Relaxed structures: In3AlP3As

One point defect at a time was put into In3AlP3As: In-on-Al antisite (next to 3 As and 1 P); As vacancy (site 2 of 2). The perfect cell has 32 atoms. Its lattice was held, and the atoms relaxed.

In3AlP3As (Cm), relaxed in r2SCAN:
{"group": "Cm", "cell": {"a": 28.058, "b": 4.124, "c": 7.14, "beta": 104.72}, "sites": [["Al", "2a", 0.1239, 0.5, 0.2877], ["Al", "2a", 0.2513, 0.5, 0.0882], ["As", "2a", 0.1528, 0, 0.472], ["As", "2a", 0.1602, 0.5, 0.0092], ["In", "2a", 0.0021, 0, 0.3315], ["In", "2a", 0.1245, 0, 0.7949], ["In", "2a", 0.2499, 0, 0.5808], ["In", "2a", 0.3723, 0, 0.0423], ["In", "2a", 0.3752, 0.5, 0.5386], ["In", "2a", 0.4993, 0, 0.8354], ["P", "2a", 0.0307, 0, 0.6984], ["P", "2a", 0.0361, 0.5, 0.2002], ["P", "2a", 0.2773, 0, 0.9585], ["P", "2a", 0.281, 0.5, 0.4332], ["P", "2a", 0.4052, 0, 0.7418], ["P", "2a", 0.4076, 0.5, 0.2374]]}

In3AlP3As (started in Cm), relaxed in PBEsol (doubtful: it relaxed to a cell whose proportions differ from the given one's by over 8%):
32
Lattice="0.0001 8.2185 -0.0001 -1.8147 -4.1093 6.8776 13.9678 -2.0545 0.0076" pbc="T T T"
P 6.14 2.055 0.295
P 6.14 6.164 0.295
In -0.278 2.055 1.132
In -0.278 6.164 1.132
In 10.119 -2.055 1.415
In 10.119 2.055 1.415
P 2.179 2.054 1.777
P 2.179 6.163 1.777
P 12.566 -2.054 2.081
P 12.566 2.055 2.081
In 6.219 -2.054 2.889
In 6.219 2.055 2.888
In 2.645 0 3.173
In 2.645 4.109 3.173
As 8.74 -2.055 3.632
As 8.74 2.054 3.632
P 5.086 0 3.898
P 5.086 4.11 3.898
In 12.699 -2.054 4.605
In 12.699 2.055 4.605
Al 9.215 -4.11 4.904
Al 9.215 0 4.903
P 1.199 0 5.247
P 1.199 4.109 5.247
P 11.516 -4.109 5.508
P 11.516 0 5.508
Al 5.282 -4.109 6.278
Al 5.282 0 6.277
In 1.829 -2.055 6.588
In 1.829 2.054 6.588
As 7.692 -4.109 6.821
As 7.692 0 6.821

In3AlP3As (Cm), relaxed in r2SCAN+rVV10:
{"group": "Cm", "cell": {"a": 27.966, "b": 4.11, "c": 7.119, "beta": 104.74}, "sites": [["Al", "2a", 0.124, 0.5, 0.2879], ["Al", "2a", 0.2513, 0.5, 0.0879], ["As", "2a", 0.1529, 0, 0.4723], ["As", "2a", 0.1602, 0.5, 0.0092], ["In", "2a", 0.002, 0, 0.3313], ["In", "2a", 0.1245, 0, 0.7948], ["In", "2a", 0.25, 0, 0.5809], ["In", "2a", 0.3722, 0, 0.0423], ["In", "2a", 0.3752, 0.5, 0.5386], ["In", "2a", 0.4993, 0, 0.8354], ["P", "2a", 0.0306, 0, 0.6982], ["P", "2a", 0.0361, 0.5, 0.2002], ["P", "2a", 0.2773, 0, 0.9583], ["P", "2a", 0.281, 0.5, 0.4331], ["P", "2a", 0.4052, 0, 0.742], ["P", "2a", 0.4076, 0.5, 0.2374]]}

A neutral In-on-Al antisite (next to 3 As and 1 P) in In3AlP3As (Cm), 32-atom cell, relaxed in r2SCAN:
32
Lattice="0 8.248 0 -1.8205 -4.124 6.9044 14.0292 -2.062 0.012" pbc="T T T"
As 9.457 0.001 0.046
P 6.142 2.07 0.279
P 6.158 6.178 0.286
In -0.277 6.185 1.138
In -0.251 2.064 1.165
In 10.169 -2.069 1.421
In 10.169 2.069 1.425
P 2.209 2.064 1.804
P 2.189 6.183 1.787
P 12.622 -2.06 2.089
P 12.621 2.061 2.092
In 6.231 -2.048 2.886
In 6.218 2.048 2.88
In 2.66 -0.005 3.192
In 2.686 4.129 3.193
As 8.75 -1.968 3.591
As 8.739 1.966 3.587
P 5.097 -0.003 3.924
P 5.133 4.127 3.921
In 12.773 -2.042 4.62
In 12.789 2.043 4.623
In 9.25 -4.128 4.935
Al 9.257 0.001 4.928
P 1.208 0.01 5.263
P 1.228 4.114 5.265
P 11.56 0.004 5.535
P 11.703 -4.127 5.569
Al 5.274 -4.122 6.308
Al 5.311 -0.002 6.302
In 1.815 -2.057 6.607
In 1.839 2.057 6.618
As 7.729 -0.001 6.846

A neutral In-on-Al antisite (next to 3 As and 1 P) in In3AlP3As (Cm), 32-atom cell, relaxed in PBEsol (doubtful: it relaxed to a cell whose proportions differ from the given one's by over 8%):
32
Lattice="0.0001 8.2185 -0.0001 -1.8147 -4.1093 6.8776 13.9678 -2.0545 0.0076" pbc="T T T"
As 9.413 0.001 0.046
P 6.11 2.063 0.281
P 6.128 6.156 0.288
In -0.272 6.163 1.134
In -0.249 2.057 1.16
In 10.13 -2.063 1.411
In 10.13 2.063 1.416
P 2.2 2.057 1.796
P 2.181 6.161 1.779
P 12.571 -2.053 2.076
P 12.57 2.055 2.08
In 6.2 -2.04 2.873
In 6.186 2.04 2.866
In 2.644 -0.006 3.177
In 2.672 4.114 3.178
As 8.712 -1.964 3.571
As 8.699 1.961 3.567
P 5.072 -0.002 3.903
P 5.108 4.112 3.898
In 12.716 -2.035 4.598
In 12.734 2.036 4.6
In 9.208 -4.113 4.914
Al 9.219 0.002 4.908
P 1.201 0.01 5.242
P 1.223 4.099 5.244
P 11.651 -4.112 5.543
P 11.518 0.005 5.511
Al 5.238 -4.107 6.281
Al 5.277 -0.002 6.277
In 1.803 -2.049 6.58
In 1.829 2.049 6.591
As 7.691 -0.002 6.818

A neutral In-on-Al antisite (next to 3 As and 1 P) in In3AlP3As (Cm), 32-atom cell, relaxed in r2SCAN+rVV10:
32
Lattice="0 8.219 0 -1.8161 -4.1095 6.8831 13.9829 -2.0548 0.0087" pbc="T T T"
As 9.425 0.002 0.045
P 6.121 2.063 0.277
P 6.139 6.156 0.285
In -0.273 6.163 1.135
In -0.249 2.057 1.162
In 10.138 -2.063 1.414
In 10.137 2.063 1.418
P 2.203 2.057 1.797
P 2.183 6.161 1.78
P 12.581 -2.053 2.08
P 12.58 2.054 2.084
In 6.209 -2.041 2.874
In 6.196 2.041 2.868
In 2.65 -0.005 3.181
In 2.677 4.114 3.183
As 8.721 -1.962 3.575
As 8.709 1.96 3.572
P 5.079 -0.003 3.911
P 5.115 4.112 3.908
In 12.728 -2.034 4.604
In 12.746 2.035 4.606
In 9.217 -4.113 4.917
Al 9.224 0.002 4.91
P 1.201 0.01 5.246
P 1.222 4.099 5.248
P 11.662 -4.112 5.549
P 11.519 0.004 5.516
Al 5.254 -4.107 6.288
Al 5.291 -0.002 6.283
In 1.807 -2.049 6.585
In 1.834 2.049 6.597
As 7.701 -0.002 6.823

A neutral As vacancy (site 2 of 2) in In3AlP3As (Cm), 32-atom cell, spin-polarized, relaxed in r2SCAN:
31
Lattice="0 8.248 0 -1.8205 -4.124 6.9044 14.0292 -2.062 0.012" pbc="T T T"
As 9.519 0.044 0.009
P 6.185 2.061 0.137
P 6.175 6.186 0.225
In 13.668 0.07 1.23
In -0.325 6.111 1.229
In 10.215 -2.093 1.346
P 2.151 2.08 1.752
In 9.658 2.055 1.836
P 2.192 6.163 1.809
P 12.63 -2.07 2.112
P 12.344 2.066 2.144
In 6.2 -2.061 2.844
In 6.676 2.056 2.756
In 2.726 0.031 3.144
In 2.751 4.087 3.181
As 8.763 -2.059 3.549
P 5.229 0.098 3.798
P 5.25 4.025 3.812
In 12.779 -2.056 4.643
In 12.749 2.046 4.64
Al 9.281 -0.208 5.048
Al 9.297 -3.795 5.136
P 1.243 0.005 5.223
P 1.217 4.115 5.236
P 11.567 -4.109 5.587
P 11.562 -0.02 5.601
Al 5.325 -4.138 6.192
Al 5.324 0.014 6.184
In 1.832 -2.06 6.59
In 1.822 2.056 6.611
As 7.703 -0.08 6.884

A neutral As vacancy (site 2 of 2) in In3AlP3As (Cm), 32-atom cell, spin-polarized, relaxed in PBEsol (doubtful: it relaxed to a cell whose proportions differ from the given one's by over 8%):
31
Lattice="0.0001 8.2185 -0.0001 -1.8147 -4.1093 6.8776 13.9678 -2.0545 0.0076" pbc="T T T"
As 9.478 0.063 0.008
P 6.162 2.054 0.177
P 6.138 6.163 0.236
In 13.605 0.071 1.205
In -0.321 6.092 1.211
In 10.177 -2.075 1.319
P 2.136 2.071 1.746
In 9.636 2.055 1.837
P 2.182 6.138 1.803
P 12.58 -2.06 2.091
P 12.296 2.062 2.119
In 6.157 -2.052 2.839
In 6.671 2.044 2.788
In 2.707 0.03 3.132
In 2.742 4.069 3.168
As 8.718 -2.048 3.506
P 5.198 0.102 3.789
P 5.229 4.005 3.804
In 12.714 -2.05 4.615
In 12.711 2.046 4.607
Al 9.23 -0.203 5.013
Al 9.237 -3.829 5.064
P 1.233 0 5.206
P 1.224 4.103 5.22
P 11.515 -4.101 5.546
P 11.513 -0.008 5.559
Al 5.288 -4.121 6.182
Al 5.283 0.011 6.172
In 1.828 -2.051 6.577
In 1.808 2.046 6.586
As 7.663 -0.083 6.86

A neutral As vacancy (site 2 of 2) in In3AlP3As (Cm), 32-atom cell, spin-polarized, relaxed in r2SCAN+rVV10:
31
Lattice="0 8.219 0 -1.8161 -4.1095 6.8831 13.9829 -2.0548 0.0087" pbc="T T T"
As 9.489 0.051 0.011
P 6.165 2.055 0.142
P 6.154 6.164 0.225
In 13.613 0.071 1.219
In 13.658 4.034 1.235
In 10.179 -2.087 1.333
P 2.136 2.075 1.743
In 9.625 2.049 1.845
P 2.184 6.14 1.805
P 12.586 -2.063 2.102
P 12.295 2.06 2.138
In 6.18 -2.051 2.833
In 6.668 2.051 2.752
In 2.716 0.034 3.131
In 2.748 4.07 3.171
As 8.734 -2.05 3.53
P 5.214 0.105 3.783
P 5.239 4.009 3.799
In 12.732 -2.051 4.626
In 12.715 2.038 4.626
Al 9.245 -0.191 5.017
Al 9.255 -3.805 5.098
P 1.237 0.004 5.205
P 1.218 4.101 5.22
P 11.524 -4.101 5.562
P 11.521 -0.017 5.58
Al 5.307 -4.123 6.176
Al 5.306 0.015 6.166
In 1.825 -2.052 6.574
In 1.814 2.047 6.592
As 7.677 -0.088 6.862
